Relaxed structures: Y6PAs5

One point defect at a time was put into Y6PAs5: As vacancy (site 1 of 3); As vacancy (site 2 of 3); As vacancy (site 3 of 3). The perfect cell has 36 atoms. Its lattice was held, and the atoms relaxed.

Y6PAs5 (C2/m), relaxed in r2SCAN:
{"group": "C2/m", "cell": {"a": 7.106, "b": 12.306, "c": 7.106, "beta": 109.47}, "sites": [["As", "2a", 0, 0, 0], ["As", "4g", 0, 0.3325, 0], ["As", "4h", 0, 0.1666, 0.5], ["P", "2d", 0, 0.5, 0.5], ["Y", "4i", 0.2468, 0.5, 0.2519], ["Y", "8j", 0.2474, 0.3352, 0.7479]]}

Y6PAs5 (C2/m), relaxed in PBEsol:
{"group": "C2/m", "cell": {"a": 7.011, "b": 12.147, "c": 7.008, "beta": 109.5}, "sites": [["As", "2a", 0, 0, 0], ["As", "4g", 0, 0.3322, 0], ["As", "4h", 0, 0.1665, 0.5], ["P", "2d", 0, 0.5, 0.5], ["Y", "4i", 0.2464, 0.5, 0.2519], ["Y", "8j", 0.2471, 0.3354, 0.7476]]}

Y6PAs5 (C2/m), relaxed in r2SCAN+D3(BJ)-ATM:
{"group": "C2/m", "cell": {"a": 7.078, "b": 12.258, "c": 7.078, "beta": 109.47}, "sites": [["As", "2a", 0, 0, 0], ["As", "4g", 0, 0.3325, 0], ["As", "4h", 0, 0.1666, 0.5], ["P", "2d", 0, 0.5, 0.5], ["Y", "4i", 0.2468, 0.5, 0.2519], ["Y", "8j", 0.2474, 0.3352, 0.7479]]}

A neutral As vacancy (site 1 of 3) in Y6PAs5 (C2/m), 36-atom cell, relaxed in r2SCAN:
{"group": "C2/m", "cell": {"a": 13.608, "b": 12.306, "c": 11.604, "beta": 115.24}, "sites": [["As", "4g", 0, 0.3302, 0], ["As", "4h", 0, 0.3331, 0.5], ["As", "4i", 0.1666, 0.5, 0.3331], ["As", "8j", 0.1655, 0.1665, 0.3315], ["As", "8j", 0.1664, 0.166, 0.8344], ["P", "2c", 0, 0, 0.5], ["P", "4i", 0.1687, 0.5, 0.8345], ["Y", "4i", 0.0005, 0, 0.2586], ["Y", "4i", 0.166, 0.5, 0.0802], ["Y", "4i", 0.1668, 0.5, 0.5861], ["Y", "8j", 0.0009, 0.3352, 0.7508], ["Y", "8j", 0.1657, 0.1654, 0.5823], ["Y", "8j", 0.1715, 0.1673, 0.0863]]}

A neutral As vacancy (site 1 of 3) in Y6PAs5 (C2/m), 36-atom cell, relaxed in PBEsol:
{"group": "C2/m", "cell": {"a": 13.416, "b": 12.147, "c": 11.449, "beta": 115.23}, "sites": [["As", "4g", 0, 0.33, 0], ["As", "4h", 0, 0.3332, 0.5], ["As", "4i", 0.1665, 0.5, 0.3331], ["As", "8j", 0.1657, 0.1668, 0.3317], ["As", "8j", 0.1667, 0.1662, 0.8345], ["P", "2c", 0, 0, 0.5], ["P", "4i", 0.1685, 0.5, 0.8344], ["Y", "4i", 0.0005, 0, 0.2586], ["Y", "4i", 0.166, 0.5, 0.0801], ["Y", "4i", 0.1671, 0.5, 0.5864], ["Y", "8j", 0.001, 0.3352, 0.7509], ["Y", "8j", 0.1654, 0.1652, 0.5822], ["Y", "8j", 0.1715, 0.1668, 0.0863]]}

A neutral As vacancy (site 1 of 3) in Y6PAs5 (C2/m), 36-atom cell, relaxed in r2SCAN+D3(BJ)-ATM:
{"group": "C2/m", "cell": {"a": 13.554, "b": 12.258, "c": 11.558, "beta": 115.24}, "sites": [["As", "4g", 0, 0.3301, 0], ["As", "4h", 0, 0.3331, 0.5], ["As", "4i", 0.1665, 0.5, 0.3331], ["As", "8j", 0.1655, 0.1665, 0.3315], ["As", "8j", 0.1665, 0.1661, 0.8345], ["P", "2c", 0, 0, 0.5], ["P", "4i", 0.1687, 0.5, 0.8345], ["Y", "4i", 0.0004, 0, 0.2582], ["Y", "4i", 0.166, 0.5, 0.0802], ["Y", "4i", 0.1669, 0.5, 0.5861], ["Y", "8j", 0.001, 0.3352, 0.7508], ["Y", "8j", 0.1656, 0.1654, 0.5823], ["Y", "8j", 0.1711, 0.1669, 0.0861]]}

A neutral As vacancy (site 2 of 3) in Y6PAs5 (C2/m), 36-atom cell, relaxed in r2SCAN:
35
Lattice="1.1848 -6.1529 6.6999 1.1848 6.1529 6.6999 -9.4738 0 6.7001" pbc="T T T"
As -1.184 -2.049 3.35
As -1.184 2.048 3.35
Y -3.529 -2.026 4.985
Y 0.023 0.006 5.02
Y -3.562 2.031 5.019
As -2.389 -4.079 6.697
As 1.185 -2.06 6.7
As -9.451 -0.01 6.7
As -2.39 -0.01 6.7
As -5.921 2.04 6.7
As -2.369 4.092 6.7
Y -8.313 -2.026 8.415
Y -1.17 -2.027 8.393
Y -4.741 0.038 8.417
Y -8.279 2.031 8.381
Y -1.168 2.022 8.384
As -7.095 -4.095 10.037
As -3.571 -2.05 10.027
P -7.098 -0.006 10.04
P 0.001 0.004 10.05
As -3.562 2.058 10.063
As -7.086 4.103 10.073
P -3.559 6.147 10.06
Y -5.916 -6.115 11.683
Y -5.932 -2.028 11.71
Y 1.172 -2.027 11.707
Y -2.338 -0.001 11.718
Y -5.968 1.979 11.673
Y 1.17 2.022 11.716
As -4.736 0.026 13.4
As -8.268 2.074 13.403
Y -3.54 -2.028 15.089
Y -7.134 -0.001 15.082
Y -0.021 0.006 15.079
Y -3.505 1.979 15.127

A neutral As vacancy (site 2 of 3) in Y6PAs5 (C2/m), 36-atom cell, relaxed in PBEsol:
35
Lattice="1.1673 -6.0736 6.6056 1.1673 6.0736 6.6056 -9.3487 0 6.6084" pbc="T T T"
As -1.169 -2.023 3.303
P -4.68 -0.003 3.311
As -1.169 2.021 3.303
Y -3.486 -1.998 4.915
Y 0.023 0.004 4.949
Y -3.517 2.001 4.948
As -2.357 -4.024 6.604
As 1.168 -2.038 6.606
As -9.328 -0.009 6.607
As -2.359 -0.009 6.608
As -5.843 2.02 6.607
As -2.339 4.036 6.606
Y -8.2 -1.998 8.3
Y -1.156 -1.999 8.277
Y -4.684 0.036 8.299
Y -8.17 2.001 8.267
Y -1.153 1.995 8.27
As -7.002 -4.045 9.901
As -3.525 -2.023 9.888
P -7.006 -0.003 9.904
P -0.002 0.003 9.909
As -3.517 2.028 9.92
As -6.994 4.051 9.933
Y -5.836 -6.038 11.521
Y -5.859 -2 11.544
Y 1.153 -1.999 11.541
Y -5.891 1.953 11.511
Y 1.15 1.995 11.548
Y -2.306 0 11.556
As -4.676 0.023 13.213
As -8.162 2.05 13.216
Y -3.493 -2 14.882
Y -7.046 0 14.87
Y -0.026 0.004 14.869
Y -3.461 1.953 14.915

A neutral As vacancy (site 2 of 3) in Y6PAs5 (C2/m), 36-atom cell, relaxed in r2SCAN+D3(BJ)-ATM:
35
Lattice="1.1802 -6.1289 6.6735 1.1802 6.1289 6.6735 -9.4367 0 6.6736" pbc="T T T"
As -1.179 -2.041 3.337
As -1.179 2.04 3.337
Y -3.519 -2.018 4.967
Y 0.023 0.005 5
Y -3.548 2.023 4.998
As -2.38 -4.063 6.671
As 1.181 -2.053 6.674
As -9.414 -0.01 6.673
As -2.381 -0.01 6.674
As -5.898 2.033 6.674
As -2.359 4.076 6.673
Y -8.247 2.023 8.349
Y -8.276 -2.018 8.38
Y -1.166 -2.019 8.36
Y -4.725 0.034 8.38
Y -1.164 2.015 8.352
As -7.067 -4.08 9.998
As -3.557 -2.042 9.987
P -7.07 -0.005 10.001
P 0.001 0.004 10.01
As -3.548 2.049 10.022
As -7.059 4.087 10.033
P -3.545 6.123 10.02
Y -5.89 -6.095 11.64
Y -5.941 1.975 11.63
Y -5.909 -2.02 11.664
Y 1.167 -2.019 11.661
Y -2.329 -0.001 11.672
Y 1.165 2.015 11.669
As -4.717 0.025 13.347
As -8.235 2.066 13.35
Y -3.526 -2.02 15.03
Y -7.106 -0.001 15.022
Y -0.021 0.005 15.02
Y -3.494 1.975 15.064

A neutral As vacancy (site 3 of 3) in Y6PAs5 (C2/m), 36-atom cell, relaxed in r2SCAN:
35
Lattice="1.1848 -6.1529 6.6999 1.1848 6.1529 6.6999 -9.4738 0 6.7001" pbc="T T T"
As -1.182 2.051 3.35
As -1.162 -2.061 3.352
Y -3.563 -2.024 5.006
Y -7.047 -0.039 5.04
Y 0.025 0.003 5.006
Y -3.566 2.028 5.015
As -2.368 -4.094 6.7
As -2.368 -0.003 6.7
As -2.368 4.095 6.7
Y -8.299 -1.986 8.362
Y -1.173 -2.024 8.394
Y -4.761 0.003 8.394
Y -8.273 2.031 8.388
Y -1.17 2.028 8.385
Y -4.72 4.125 8.395
Y -1.21 6.146 8.393
As -3.574 -2.061 10.048
P -7.105 -0.019 10.05
P 0.017 0.008 10.051
As -3.554 2.051 10.05
Y -5.911 -1.986 11.738
Y 1.169 -2.028 11.705
Y -2.341 -0.007 11.706
Y -5.937 2.031 11.712
Y 1.129 2.023 11.733
As -8.277 -6.145 13.385
As -4.755 -4.091 13.374
As -8.282 -2.07 13.385
As -4.748 0.008 13.415
As -8.27 2.062 13.426
As -4.743 4.083 13.415
Y -7.163 -0.039 15.06
Y -3.495 2.023 15.066
As -5.92 -2.024 16.75
P -2.384 0.008 16.748

A neutral As vacancy (site 3 of 3) in Y6PAs5 (C2/m), 36-atom cell, relaxed in PBEsol:
35
Lattice="1.1673 -6.0736 6.6056 1.1673 6.0736 6.6056 -9.3487 0 6.6084" pbc="T T T"
As -1.149 -2.034 3.305
As -1.167 2.024 3.304
Y -3.516 -1.997 4.936
Y 0.026 0.001 4.935
Y -3.521 2 4.941
Y -6.953 -0.034 4.968
As -2.338 -4.038 6.607
As -2.338 -0.002 6.607
As -2.338 4.038 6.607
Y -8.185 -1.963 8.253
Y -1.16 -1.997 8.277
Y -4.702 0.001 8.278
Y -8.165 2.003 8.273
Y -1.155 2 8.272
Y -4.658 4.076 8.281
Y -1.198 6.068 8.275
As -3.528 -2.034 9.908
P -7.012 -0.015 9.911
P 0.012 0.007 9.91
As -3.509 2.024 9.909
Y 1.149 -1.998 11.537
Y -2.311 -0.006 11.544
Y -5.86 2.003 11.548
Y -5.84 -1.963 11.568
Y 1.114 1.994 11.564
As -8.168 -6.069 13.203
As -4.694 -4.034 13.189
As -8.174 -2.043 13.203
As -4.689 0.004 13.224
As -8.163 2.04 13.238
As -4.683 4.03 13.224
Y -7.072 -0.034 14.853
Y -3.456 1.994 14.86
As -5.845 -1.999 16.516
P -2.353 0.007 16.514

A neutral As vacancy (site 3 of 3) in Y6PAs5 (C2/m), 36-atom cell, relaxed in r2SCAN+D3(BJ)-ATM:
35
Lattice="1.1802 -6.1289 6.6735 1.1802 6.1289 6.6735 -9.4367 0 6.6736" pbc="T T T"
As -1.157 -2.053 3.339
As -1.177 2.043 3.337
Y -3.549 -2.017 4.987
Y -7.022 -0.034 5.017
Y 0.025 0.003 4.987
Y -3.552 2.02 4.994
As -2.359 -4.078 6.674
As -2.359 -0.003 6.674
As -2.359 4.078 6.674
Y -8.264 -1.983 8.333
Y -1.169 -2.017 8.36
Y -4.743 0.003 8.36
Y -8.241 2.023 8.355
Y -1.166 2.02 8.353
Y -4.702 4.109 8.361
Y -1.205 6.123 8.36
As -3.56 -2.053 10.008
P -7.077 -0.019 10.01
P 0.017 0.008 10.012
As -3.54 2.043 10.01
Y -5.891 -1.983 11.688
Y 1.165 -2.02 11.659
Y -2.332 -0.006 11.661
Y -5.913 2.023 11.666
Y 1.129 2.015 11.685
As -8.244 -6.122 13.333
As -4.736 -4.074 13.322
As -8.249 -2.061 13.333
As -4.73 0.007 13.361
As -8.238 2.055 13.372
As -4.725 4.068 13.361
Y -7.132 -0.034 15.004
Y -3.486 2.015 15.009
As -5.897 -2.017 16.684
P -2.374 0.008 16.682
